Relaxed structures: W2MoO9

In W2MoO9, every Mo atom was replaced by Cr or Te. Each began in the structure of W2MoO9, and the atoms and the lattice relaxed within its symmetry.

W2TeO9 (Cmmm), unstable to distortion according to a learned potential, relaxed in PBE:
{"group": "Cmmm", "cell": {"a": 7.433, "b": 12.774, "c": 3.826}, "sites": [["O", "2c", 0, 0.5, 0.5], ["O", "4f", 0.25, 0.25, 0.5], ["O", "4i", 0, 0.2152, 0], ["O", "8p", 0.1876, 0.3955, 0], ["Te", "2b", 0, 0.5, 0], ["W", "4e", 0.25, 0.25, 0]]}
